Computed properties of ZrSnGe3SiN8 (Pm)

This crystal was derived from Sn2Ge3SiN8 (Pm; itself made from Ge3N4 by substitution) by replacing 50% of the Sn by Hf in an ordered pattern, then replacing Hf by Zr.

PBE: plane-wave DFT (VASP), gave the structure
HSE06@PBE: hybrid DFT (GPAW), at the PBE geometry
PET-OMat-S: machine-learned potential, relaxed for itself

Computing times, on virtual CPUs of a shared server
Method | k-points | One run
PBE (VASP) | 4×8×4 | not given
rSCAN (VASP) | 4×8×4 | not given
HSE06@PBE (GPAW) | 2×5×2 | 3.5 min on 4 CPUs
PET-OMat-S | n/a | under 1 s on 1 CPU
One run is the wall time to compute the 14-atom cell from scratch, at fixed geometry with those k-points, plus any analysis of its bands, orbitals and charges, which differs between methods.

A machine-learned potential finds that this structure, once disturbed, distorts and gains at least 6 meV per atom.

The crystal is monoclinic, Pm (No. 6), with a = 8.202 Å, b = 3.196 Å, c = 8.254 Å, β = 117.1°. Its sites are N 1a (0.353, 0, 0.679), 1b (0.677, 1/2, 0.340), 1a (0.687, 0, 0.022), 1b (0.004, 1/2, 0.302), 1b (0.688, 1/2, 0.699), 1a (0.360, 0, 0.320), 1b (0.289, 1/2, 0.002), 1a (0.947, 0, 0.633); Si 1b (0.819, 1/2, 0.576); Ge 1a (0.605, 0, 0.766), 1b (0.756, 1/2, 0.160), 1b (0.426, 1/2, 0.252); Zr 1a (0.164, 0, 0.408); Sn 1a (0.226, 0, 0.840). Zr has 4 N at 2.00 to 2.06 Å; Si has 4 N at 1.76 to 1.85 Å; Sn has 4 N at 1.99 to 2.15 Å.

Band gap (eV): PBE gives 1.39, HSE06@PBE gives 2.58
Formation energy (eV/atom): PBE gives −0.284, PET-OMat-S gives −0.343
Volume per atom (Å³): PBE gives 13.76, PET-OMat-S gives 13.74
Harmonic-mean electron mass (m_e): PBE gives 0.293

In PBE the gap is direct; the valence edge is mainly N p.

At 0 K, PET-OMat-S finds it unstable, with imaginary vibration at the zone centre (down to 42i cm⁻¹).